Crystal record: RbK4CuO2Se (P4/mmm)

The starting structure is a calculated one from the Open Quantum Materials Database.

Our DFT code relaxed the cell in r2SCAN, with our DFT code's soft PAW datasets, plane waves to 500 eV, Gaussian smearing of 0.02 eV. That geometry also served for the hybrid HSE06 (VASP). A copy was also relaxed with PBEsol (our DFT code).

Computing times, on virtual CPUs of a shared AMD EPYC server
Method | k-points | One run
r2SCAN (our DFT code) | 5×5×3 | 43 s on 1 CPU
PBEsol (our DFT code) | 5×5×3 | 28 s on 1 CPU
r2SCAN+D4 (our DFT code) | 5×5×3 | 24 s on 1 CPU
MGGAC (VASP) | 5×5×3 | not given
HSE06 (VASP) | 3×3×2 | not given
DD-r2SCANH (our DFT code) | 3×3×2 | 79 s on 1 CPU
One run is the wall time to compute the 9-atom cell from scratch, at fixed geometry with those k-points, plus any analysis of its bands, orbitals and charges, which differs between methods. One run of DD-r2SCANH (our DFT code) leaves out the run for its permittivity.

data_RbK4CuO2Se
_symmetry_space_group_name_H-M 'P4/mmm'
_symmetry_Int_Tables_number 123
_cell_length_a 5.266
_cell_length_b 5.266
_cell_length_c 9.061
_cell_angle_alpha 90
_cell_angle_beta 90
_cell_angle_gamma 90
loop_
_atom_site_label
_atom_site_fract_x
_atom_site_fract_y
_atom_site_fract_z
O1 0 0 0.3034
K1 0 0.5 0.2585
Cu1 0 0 0.5
Se1 0.5 0.5 0
Rb1 0 0 0

K has 2 O at 2.66 and 2 Se at 3.52 Å; Rb has 2 O at 2.75 and 4 Se at 3.72 Å.

Property | r2SCAN | HSE06 | PBEsol
Band gap (eV) | 1.45 | 2.58 | 1.11
Formation energy (eV/atom) | −1.236 | n/a | −1.094
Volume per atom (Å³) | 27.92 | n/a | 27.38
Mean static permittivity | 7.4 | n/a | n/a
Bulk modulus (GPa) | n/a | n/a | 26
Harmonic-mean electron mass (m_e) | 0.706 | n/a | 0.575

In r2SCAN the gap is nearly direct; the valence edge is mainly O p and Cu d. MGGAC in the program VASP disagrees on the harmonic-mean electron mass, giving 1.280 m_e. The hybrid DD-r2SCANH in our DFT code disagrees on the band gap, giving 4.10 eV.

At 0 K, r2SCAN finds no imaginary vibration at the zone centre, though the machine-learned potential MACE-MPA-0 finds a vibration that is very soft or unstable.